Relaxed structures: CdHgZn3Te5

One point defect at a time was put into CdHgZn3Te5: Te vacancy (site 2 of 5); Hg interstitial. The perfect cell has 30 atoms. Its lattice was held, and the atoms relaxed.

CdHgZn3Te5 (Cm), relaxed in HSE06:
{"group": "Cm", "cell": {"a": 7.722, "b": 4.458, "c": 18.472, "beta": 98.01}, "sites": [["Cd", "2a", 0.0984, 0, 0.295], ["Hg", "2a", 0.003, 0.5, 0.5094], ["Te", "2a", 0.0543, 0.5, 0.6631], ["Te", "2a", 0.1496, 0, 0.4492], ["Te", "2a", 0.2453, 0.5, 0.2357], ["Te", "2a", 0.3483, 0, 0.0452], ["Te", "2a", 0.4515, 0.5, 0.854], ["Zn", "2a", 0.1968, 0.5, 0.0905], ["Zn", "2a", 0.3, 0, 0.8997], ["Zn", "2a", 0.4027, 0.5, 0.7083]]}

CdHgZn3Te5 (Cm), relaxed in PBEsol:
{"group": "Cm", "cell": {"a": 7.623, "b": 4.401, "c": 18.292, "beta": 97.99}, "sites": [["Cd", "2a", 0.4017, 0.5, 0.7053], ["Hg", "2a", 0.4967, 0, 0.4896], ["Te", "2a", 0.0484, 0, 0.1457], ["Te", "2a", 0.1518, 0.5, 0.9552], ["Te", "2a", 0.2551, 0, 0.7654], ["Te", "2a", 0.3506, 0.5, 0.5515], ["Te", "2a", 0.4453, 0, 0.3358], ["Zn", "2a", 0.0971, 0, 0.291], ["Zn", "2a", 0.2, 0.5, 0.1003], ["Zn", "2a", 0.3035, 0, 0.9103]]}

CdHgZn3Te5 (Cm), relaxed in r2SCAN:
{"group": "Cm", "cell": {"a": 7.69, "b": 4.44, "c": 18.457, "beta": 97.98}, "sites": [["Cd", "2a", 0.4017, 0.5, 0.7054], ["Hg", "2a", 0.4967, 0, 0.4894], ["Te", "2a", 0.0484, 0, 0.1457], ["Te", "2a", 0.1518, 0.5, 0.9554], ["Te", "2a", 0.2552, 0, 0.7658], ["Te", "2a", 0.3507, 0.5, 0.5515], ["Te", "2a", 0.4452, 0, 0.3356], ["Zn", "2a", 0.0969, 0, 0.2908], ["Zn", "2a", 0.2, 0.5, 0.1002], ["Zn", "2a", 0.3034, 0, 0.9103]]}

CdHgZn3Te5 (Cm), relaxed in r2SCAN+D4:
{"group": "Cm", "cell": {"a": 7.654, "b": 4.419, "c": 18.389, "beta": 97.98}, "sites": [["Cd", "2a", 0.4017, 0.5, 0.7054], ["Hg", "2a", 0.4966, 0, 0.4891], ["Te", "2a", 0.0484, 0, 0.1457], ["Te", "2a", 0.1518, 0.5, 0.9555], ["Te", "2a", 0.2552, 0, 0.766], ["Te", "2a", 0.3508, 0.5, 0.5515], ["Te", "2a", 0.4452, 0, 0.3354], ["Zn", "2a", 0.0969, 0, 0.2907], ["Zn", "2a", 0.1999, 0.5, 0.1003], ["Zn", "2a", 0.3035, 0, 0.9105]]}

A neutral Te vacancy (site 2 of 5) in CdHgZn3Te5 (Cm), 30-atom cell, relaxed in HSE06:
29
Lattice="0 -7.7223 0 6.6877 -3.8611 0 -2.2292 1.287 18.2921" pbc="T T T"
Zn 4.443 -10.238 1.827
Zn 2.171 -6.452 1.827
Zn 0.015 -2.583 1.795
Te 4.444 -7.683 2.711
Te 2.226 -3.859 2.693
Te -0.041 -0.007 2.711
Zn 4.458 -8.333 5.238
Zn 0.529 -7.417 5.238
Zn 1.606 -3.501 5.193
Te -0.002 -5.147 6.422
Te 2.227 -1.286 6.422
Hg 4.776 -5.332 6.974
Hg 2.235 -9.005 9.92
Hg -0.001 -5.155 9.92
Te 2.527 -6.263 10.066
Te 4.458 -2.918 10.066
Te -0.286 -2.409 10.08
Cd 2.278 -6.398 12.851
Cd 4.451 -2.634 12.851
Cd -0.064 -2.537 12.869
Te 4.447 -7.766 13.997
Te 0.032 -7.691 13.997
Te 2.184 -3.835 13.998
Zn -0.002 -7.71 16.613
Zn 4.447 -7.727 16.613
Zn 2.209 -3.849 16.613
Te -0.01 -5.142 17.497
Te 4.444 -5.14 17.464
Te 2.218 -1.281 17.497

A neutral Te vacancy (site 2 of 5) in CdHgZn3Te5 (Cm), 30-atom cell, relaxed in PBEsol:
29
Lattice="0 -7.6231 0 6.6018 -3.8116 0 -2.2006 1.2705 18.1147" pbc="T T T"
Zn 4.369 -10.094 1.844
Zn 2.124 -6.36 1.844
Zn -0.019 -2.53 1.787
Te 4.372 -7.564 2.72
Te 2.171 -3.794 2.675
Te -0.066 -0.004 2.72
Zn 1.589 -3.458 5.167
Zn 4.43 -8.081 5.266
Zn 0.411 -7.419 5.266
Te 2.224 -8.892 6.416
Te 0.01 -5.103 6.416
Hg 5.073 -5.47 6.782
Hg 2.212 -8.886 9.772
Hg -0.001 -5.096 9.772
Te 2.549 -6.149 9.933
Te 4.4 -2.945 9.933
Te -0.336 -2.347 9.916
Cd 2.234 -6.31 12.692
Cd 4.381 -2.591 12.692
Cd -0.081 -2.494 12.703
Te 4.377 -7.661 13.854
Te 0.021 -7.584 13.854
Te 2.136 -3.774 13.852
Zn -0.014 -7.604 16.457
Zn 4.377 -7.62 16.457
Zn 2.157 -3.786 16.455
Te 2.177 -8.875 17.344
Te -0.028 -5.071 17.344
Te 4.368 -5.063 17.291

A neutral Te vacancy (site 2 of 5) in CdHgZn3Te5 (Cm), 30-atom cell, relaxed in r2SCAN:
29
Lattice="0 -7.6899 0 6.6596 -3.8449 0 -2.2199 1.2816 18.2786" pbc="T T T"
Zn 4.423 -10.193 1.837
Zn 2.159 -6.423 1.837
Zn 0.012 -2.57 1.801
Te 4.424 -7.646 2.72
Te 2.215 -3.842 2.701
Te -0.045 -0.008 2.72
Zn 4.446 -8.269 5.244
Zn 0.505 -7.406 5.244
Zn 1.601 -3.487 5.192
Te 2.224 -8.97 6.425
Te 0.001 -5.131 6.425
Hg 4.817 -5.344 6.752
Hg 2.223 -8.967 9.942
Hg -0.002 -5.131 9.942
Te 2.538 -6.222 10.05
Te 4.438 -2.932 10.05
Te -0.314 -2.382 10.053
Cd 2.267 -6.37 12.833
Cd 4.43 -2.624 12.833
Cd -0.068 -2.524 12.843
Te 0.032 -7.658 14.004
Te 4.428 -7.733 14.004
Te 2.169 -3.816 14.004
Zn -0.003 -7.677 16.612
Zn 4.427 -7.694 16.612
Zn 2.195 -3.831 16.613
Te -0.013 -5.12 17.499
Te 4.423 -5.117 17.462
Te 2.207 -1.274 17.499

A neutral Te vacancy (site 2 of 5) in CdHgZn3Te5 (Cm), 30-atom cell, relaxed in r2SCAN+D4:
29
Lattice="0 -7.6538 0 6.6284 -3.8269 0 -2.2095 1.2756 18.2107" pbc="T T T"
Zn 4.409 -10.15 1.835
Zn 2.157 -6.397 1.835
Zn 0.023 -2.564 1.803
Te 4.411 -7.614 2.718
Te 2.217 -3.831 2.706
Te -0.039 -0.013 2.718
Zn 4.422 -8.238 5.236
Zn 0.507 -7.364 5.236
Zn 1.63 -3.493 5.203
Te 2.211 -8.929 6.426
Te 0.001 -5.104 6.426
Hg 4.617 -5.217 6.749
Hg 2.213 -8.928 9.887
Hg 0 -5.106 9.887
Te 2.539 -6.188 9.989
Te 4.419 -2.931 9.989
Te -0.323 -2.365 9.998
Cd 2.265 -6.341 12.767
Cd 4.415 -2.618 12.767
Cd -0.063 -2.515 12.779
Te 4.413 -7.703 13.945
Te 0.04 -7.624 13.945
Te 2.164 -3.801 13.947
Zn 4.413 -7.662 16.547
Zn 0.004 -7.644 16.547
Zn 2.193 -3.817 16.55
Te -0.006 -5.099 17.435
Te 4.411 -5.098 17.4
Te 2.204 -1.272 17.435

A neutral Hg interstitial in CdHgZn3Te5 (Cm), 30-atom cell, relaxed in HSE06:
31
Lattice="0 -7.7223 0 6.6877 -3.8611 0 -2.2292 1.287 18.2921" pbc="T T T"
Zn 4.539 -10.214 1.916
Zn 2.27 -6.422 1.915
Zn 0.092 -2.544 1.915
Te 0.052 -7.691 2.73
Te 4.529 -7.659 2.728
Te 2.32 -3.831 2.666
Zn 2.307 -3.824 5.286
Zn 0.066 -7.684 5.375
Zn 4.531 -7.674 5.373
Te 2.301 -8.996 6.117
Te 0.096 -5.092 6.119
Te 4.506 -5.092 6.142
Hg 0.235 -5.039 8.901
Hg 4.4 -5.031 8.926
Hg 2.323 -1.416 8.899
Te -0.078 -2.447 10.047
Te 4.721 -10.161 10.059
Te 2.314 -6.604 10.057
Hg 2.322 -3.831 11.282
Cd 4.466 -10.286 13.01
Cd 2.293 -6.322 13.01
Cd 0.126 -2.565 12.987
Te 0.066 -7.683 14.02
Te 4.527 -7.675 14.019
Te 2.287 -3.811 14.411
Zn 0.06 -7.678 16.692
Zn 4.522 -7.671 16.69
Zn 2.281 -3.808 16.995
Te 2.294 -8.911 17.574
Te 0.019 -5.129 17.574
Te -2.138 -1.256 17.571

A neutral Hg interstitial in CdHgZn3Te5 (Cm), 30-atom cell, relaxed in PBEsol:
31
Lattice="0 -7.6231 0 6.6018 -3.8116 0 -2.2006 1.2705 18.1147" pbc="T T T"
Zn 4.485 -10.081 1.895
Zn 2.241 -6.345 1.895
Zn 0.088 -2.511 1.895
Te 2.293 -3.783 2.622
Te 0.05 -7.594 2.703
Te 4.471 -7.559 2.703
Zn 2.277 -3.774 5.211
Zn 0.062 -7.586 5.321
Zn 4.471 -7.573 5.321
Te 2.269 -8.883 6.043
Te 0.096 -5.024 6.043
Te 4.442 -5.024 6.073
Hg 0.286 -4.951 8.804
Hg 4.296 -4.936 8.837
Hg 2.305 -1.458 8.805
Te 4.695 -10.012 9.985
Te 2.288 -6.555 9.984
Te -0.099 -2.399 9.964
Hg 2.295 -3.782 11.176
Cd 0.137 -2.539 12.85
Cd 2.263 -6.225 12.882
Cd 4.393 -2.537 12.884
Te 0.063 -7.586 13.889
Te 4.47 -7.574 13.89
Te 2.254 -3.762 14.292
Zn 0.056 -7.581 16.524
Zn 4.463 -7.571 16.524
Zn 2.247 -3.758 16.856
Te 2.264 -8.792 17.404
Te 0.014 -5.066 17.404
Te -2.114 -1.24 17.402

A neutral Hg interstitial in CdHgZn3Te5 (Cm), 30-atom cell, relaxed in r2SCAN:
31
Lattice="0 -7.6899 0 6.6596 -3.8449 0 -2.2199 1.2816 18.2786" pbc="T T T"
Zn 4.521 -10.169 1.912
Zn 2.26 -6.397 1.912
Zn 0.092 -2.534 1.911
Te 0.051 -7.659 2.722
Te 4.51 -7.626 2.723
Te 2.311 -3.815 2.655
Zn 2.298 -3.807 5.262
Zn 0.063 -7.652 5.356
Zn 4.51 -7.64 5.356
Te 2.29 -8.958 6.089
Te 0.095 -5.07 6.089
Te 4.485 -5.07 6.117
Hg 0.267 -5.01 8.873
Hg 4.354 -4.992 8.904
Hg 2.321 -1.447 8.873
Te -0.09 -2.429 10.046
Te 4.72 -10.106 10.062
Te 2.307 -6.6 10.063
Hg 2.314 -3.816 11.294
Cd 4.433 -10.248 13.006
Cd 2.281 -6.282 13.007
Cd 0.136 -2.56 12.976
Te 0.062 -7.652 14.028
Te 4.508 -7.641 14.027
Te 2.274 -3.794 14.437
Zn 0.058 -7.646 16.685
Zn 4.503 -7.638 16.684
Zn 2.27 -3.79 17.006
Te 2.285 -8.87 17.57
Te 0.017 -5.108 17.569
Te -2.13 -1.251 17.567

A neutral Hg interstitial in CdHgZn3Te5 (Cm), 30-atom cell, relaxed in r2SCAN+D4:
31
Lattice="0 -7.6538 0 6.6284 -3.8269 0 -2.2095 1.2756 18.2107" pbc="T T T"
Zn 4.502 -10.119 1.906
Zn 2.248 -6.37 1.906
Zn 0.092 -2.522 1.906
Te 2.302 -3.799 2.641
Te 0.05 -7.624 2.715
Te 4.489 -7.588 2.715
Zn 2.288 -3.79 5.238
Zn 0.063 -7.617 5.34
Zn 4.49 -7.603 5.341
Te 2.279 -8.917 6.065
Te 0.095 -5.046 6.066
Te 4.463 -5.045 6.097
Hg 0.279 -4.974 8.837
Hg 2.307 -1.458 8.836
Hg 4.315 -4.959 8.87
Te 4.708 -10.051 10.026
Te 2.294 -6.581 10.025
Te -0.103 -2.411 10.007
Hg 2.302 -3.797 11.253
Cd 0.14 -2.551 12.923
Cd 2.273 -6.245 12.955
Cd 4.408 -2.548 12.956
Te 0.064 -7.616 13.97
Te 4.488 -7.604 13.972
Te 2.263 -3.775 14.395
Zn 0.06 -7.612 16.616
Zn 4.483 -7.603 16.618
Zn 2.26 -3.775 16.957
Te 2.275 -8.828 17.504
Te 0.016 -5.088 17.504
Te -2.116 -1.247 17.502
